Relaxed structures: ZrTiGe2O8

In ZrTiGe2O8 at 5 GPa, every Ti atom was replaced by Si, Nb or Hf. Each began in the structure of ZrTiGe2O8, and the atoms and the lattice relaxed at 5 GPa within its symmetry.

ZrTiGe2O8 (Immm), at 5 GPa, relaxed in r2SCAN (our DFT code):
{"group": "Immm", "cell": {"a": 5.928, "b": 6.393, "c": 6.518}, "sites": [["Ge", "4e", 0.2481, 0.5, 0.5], ["O", "4i", 0, 0, 0.1872], ["O", "4j", 0, 0.5, 0.3154], ["O", "8n", 0.2344, 0.206, 0.5], ["Ti", "2c", 0, 0, 0.5], ["Zr", "2d", 0, 0.5, 0]]}

ZrTiGe2O8 (Immm), at 5 GPa, relaxed in optB88-vdW (VASP):
{"group": "Immm", "cell": {"a": 5.999, "b": 6.464, "c": 6.574}, "sites": [["Ge", "4e", 0.2484, 0.5, 0.5], ["O", "4i", 0, 0, 0.1891], ["O", "4j", 0, 0.5, 0.3137], ["O", "8n", 0.2349, 0.2038, 0.5], ["Ti", "2c", 0, 0, 0.5], ["Zr", "2d", 0, 0.5, 0]]}

ZrTiGe2O8 (Immm), at 5 GPa, relaxed in SG4 (VASP):
{"group": "Immm", "cell": {"a": 5.921, "b": 6.402, "c": 6.518}, "sites": [["Ge", "4e", 0.2484, 0.5, 0.5], ["O", "4i", 0, 0, 0.188], ["O", "4j", 0, 0.5, 0.3147], ["O", "8n", 0.2345, 0.2051, 0.5], ["Ti", "2c", 0, 0, 0.5], ["Zr", "2d", 0, 0.5, 0]]}

ZrTiGe2O8 (Immm), at 5 GPa, relaxed in r2SCAN+SOC (our DFT code):
{"group": "Immm", "cell": {"a": 5.928, "b": 6.393, "c": 6.518}, "sites": [["Ge", "4e", 0.2481, 0.5, 0.5], ["O", "4i", 0, 0, 0.1872], ["O", "4j", 0, 0.5, 0.3154], ["O", "8n", 0.2344, 0.206, 0.5], ["Ti", "2c", 0, 0, 0.5], ["Zr", "2d", 0, 0.5, 0]]}

ZrTiGe2O8 (Immm), at 5 GPa, relaxed in SCAN0 (VASP):
{"group": "Immm", "cell": {"a": 5.91, "b": 6.334, "c": 6.466}, "sites": [["Ge", "4e", 0.2478, 0.5, 0.5], ["O", "4i", 0, 0, 0.1869], ["O", "4j", 0, 0.5, 0.3158], ["O", "8n", 0.2343, 0.2062, 0.5], ["Ti", "2c", 0, 0, 0.5], ["Zr", "2d", 0, 0.5, 0]]}

ZrSiGe2O8 (Immm), at 5 GPa, relaxed in r2SCAN (our DFT code):
{"group": "Immm", "cell": {"a": 5.867, "b": 6.162, "c": 6.42}, "sites": [["Ge", "4e", 0.2446, 0.5, 0.5], ["O", "4i", 0, 0, 0.1908], ["O", "4j", 0, 0.5, 0.3135], ["O", "8n", 0.2161, 0.1942, 0.5], ["Si", "2c", 0, 0, 0.5], ["Zr", "2d", 0, 0.5, 0]]}

ZrSiGe2O8 (Immm), at 5 GPa, relaxed in PBEsol (our DFT code):
{"group": "Immm", "cell": {"a": 5.878, "b": 6.174, "c": 6.419}, "sites": [["Ge", "4e", 0.2449, 0.5, 0.5], ["O", "4i", 0, 0, 0.1917], ["O", "4j", 0, 0.5, 0.3129], ["O", "8n", 0.2169, 0.1936, 0.5], ["Si", "2c", 0, 0, 0.5], ["Zr", "2d", 0, 0.5, 0]]}

ZrSiGe2O8 (Immm), at 5 GPa, relaxed in r2SCAN+SOC (our DFT code):
{"group": "Immm", "cell": {"a": 5.867, "b": 6.162, "c": 6.42}, "sites": [["Ge", "4e", 0.2446, 0.5, 0.5], ["O", "4i", 0, 0, 0.1908], ["O", "4j", 0, 0.5, 0.3135], ["O", "8n", 0.2161, 0.1942, 0.5], ["Si", "2c", 0, 0, 0.5], ["Zr", "2d", 0, 0.5, 0]]}

ZrSiGe2O8 (Immm), at 5 GPa, relaxed in HSE06 (our DFT code):
{"group": "Immm", "cell": {"a": 5.844, "b": 6.163, "c": 6.408}, "sites": [["Ge", "4e", 0.2447, 0.5, 0.5], ["O", "4i", 0, 0, 0.1904], ["O", "4j", 0, 0.5, 0.3136], ["O", "8n", 0.2165, 0.194, 0.5], ["Si", "2c", 0, 0, 0.5], ["Zr", "2d", 0, 0.5, 0]]}

ZrSiGe2O8 (Immm), at 5 GPa, relaxed in SCAN0 (VASP):
{"group": "Immm", "cell": {"a": 5.83, "b": 6.116, "c": 6.368}, "sites": [["Ge", "4e", 0.2445, 0.5, 0.5], ["O", "4i", 0, 0, 0.1908], ["O", "4j", 0, 0.5, 0.3138], ["O", "8n", 0.216, 0.1949, 0.5], ["Si", "2c", 0, 0, 0.5], ["Zr", "2d", 0, 0.5, 0]]}

ZrNbGe2O8 (Immm), at 5 GPa, relaxed in r2SCAN (our DFT code):
{"group": "Immm", "cell": {"a": 5.946, "b": 6.547, "c": 6.556}, "sites": [["Ge", "4e", 0.2455, 0.5, 0.5], ["Nb", "2c", 0, 0, 0.5], ["O", "4i", 0, 0, 0.1888], ["O", "4j", 0, 0.5, 0.3151], ["O", "8n", 0.2423, 0.2151, 0.5], ["Zr", "2d", 0, 0.5, 0]]}

ZrNbGe2O8 (Immm), at 5 GPa, relaxed in PBEsol (our DFT code):
{"group": "Immm", "cell": {"a": 5.948, "b": 6.553, "c": 6.554}, "sites": [["Ge", "4e", 0.2456, 0.5, 0.5], ["Nb", "2c", 0, 0, 0.5], ["O", "4i", 0, 0, 0.1897], ["O", "4j", 0, 0.5, 0.3142], ["O", "8n", 0.2418, 0.2133, 0.5], ["Zr", "2d", 0, 0.5, 0]]}

ZrNbGe2O8 (Immm), at 5 GPa, relaxed in r2SCAN+SOC (our DFT code):
{"group": "Immm", "cell": {"a": 5.945, "b": 6.547, "c": 6.556}, "sites": [["Ge", "4e", 0.2455, 0.5, 0.5], ["Nb", "2c", 0, 0, 0.5], ["O", "4i", 0, 0, 0.1888], ["O", "4j", 0, 0.5, 0.3151], ["O", "8n", 0.2423, 0.2152, 0.5], ["Zr", "2d", 0, 0.5, 0]]}

ZrNbGe2O8 (Immm), at 5 GPa, relaxed in HSE06 (our DFT code):
{"group": "Immm", "cell": {"a": 5.921, "b": 6.536, "c": 6.542}, "sites": [["Ge", "4e", 0.2456, 0.5, 0.5], ["Nb", "2c", 0, 0, 0.5], ["O", "4i", 0, 0, 0.1887], ["O", "4j", 0, 0.5, 0.3152], ["O", "8n", 0.242, 0.2146, 0.5], ["Zr", "2d", 0, 0.5, 0]]}

ZrHfGe2O8 (Immm), at 5 GPa, relaxed in r2SCAN (our DFT code):
{"group": "Immm", "cell": {"a": 6.078, "b": 6.462, "c": 6.604}, "sites": [["Ge", "4e", 0.2498, 0.5, 0.5], ["Hf", "2c", 0, 0, 0.5], ["O", "4i", 0, 0, 0.1838], ["O", "4j", 0, 0.5, 0.3168], ["O", "8n", 0.2483, 0.2121, 0.5], ["Zr", "2d", 0, 0.5, 0]]}

ZrHfGe2O8 (Immm), at 5 GPa, relaxed in PBEsol (our DFT code):
{"group": "Immm", "cell": {"a": 6.072, "b": 6.475, "c": 6.603}, "sites": [["Ge", "4e", 0.2498, 0.5, 0.5], ["Hf", "2c", 0, 0, 0.5], ["O", "4i", 0, 0, 0.1844], ["O", "4j", 0, 0.5, 0.316], ["O", "8n", 0.2486, 0.2109, 0.5], ["Zr", "2d", 0, 0.5, 0]]}

ZrHfGe2O8 (Immm), at 5 GPa, relaxed in optB88-vdW (VASP):
{"group": "Immm", "cell": {"a": 6.147, "b": 6.522, "c": 6.651}, "sites": [["Ge", "4e", 0.2498, 0.5, 0.5], ["Hf", "2c", 0, 0, 0.5], ["O", "4i", 0, 0, 0.1857], ["O", "4j", 0, 0.5, 0.3151], ["O", "8n", 0.2478, 0.2091, 0.5], ["Zr", "2d", 0, 0.5, 0]]}

ZrHfGe2O8 (Immm), at 5 GPa, relaxed in SG4 (VASP):
{"group": "Immm", "cell": {"a": 6.07, "b": 6.462, "c": 6.594}, "sites": [["Ge", "4e", 0.2498, 0.5, 0.5], ["Hf", "2c", 0, 0, 0.5], ["O", "4i", 0, 0, 0.1848], ["O", "4j", 0, 0.5, 0.316], ["O", "8n", 0.2478, 0.2107, 0.5], ["Zr", "2d", 0, 0.5, 0]]}

ZrHfGe2O8 (Immm), at 5 GPa, relaxed in r2SCAN+SOC (our DFT code):
{"group": "Immm", "cell": {"a": 6.077, "b": 6.462, "c": 6.603}, "sites": [["Ge", "4e", 0.2497, 0.5, 0.5], ["Hf", "2c", 0, 0, 0.5], ["O", "4i", 0, 0, 0.1838], ["O", "4j", 0, 0.5, 0.3168], ["O", "8n", 0.2482, 0.212, 0.5], ["Zr", "2d", 0, 0.5, 0]]}

ZrHfGe2O8 (Immm), at 5 GPa, relaxed in HSE06 (our DFT code):
{"group": "Immm", "cell": {"a": 6.074, "b": 6.449, "c": 6.594}, "sites": [["Ge", "4e", 0.2498, 0.5, 0.5], ["Hf", "2c", 0, 0, 0.5], ["O", "4i", 0, 0, 0.1832], ["O", "4j", 0, 0.5, 0.3171], ["O", "8n", 0.249, 0.2116, 0.5], ["Zr", "2d", 0, 0.5, 0]]}

ZrHfGe2O8 (Immm), at 5 GPa, relaxed in SCAN0 (VASP):
{"group": "Immm", "cell": {"a": 6.043, "b": 6.401, "c": 6.545}, "sites": [["Ge", "4e", 0.2496, 0.5, 0.5], ["Hf", "2c", 0, 0, 0.5], ["O", "4i", 0, 0, 0.1838], ["O", "4j", 0, 0.5, 0.3171], ["O", "8n", 0.247, 0.2119, 0.5], ["Zr", "2d", 0, 0.5, 0]]}
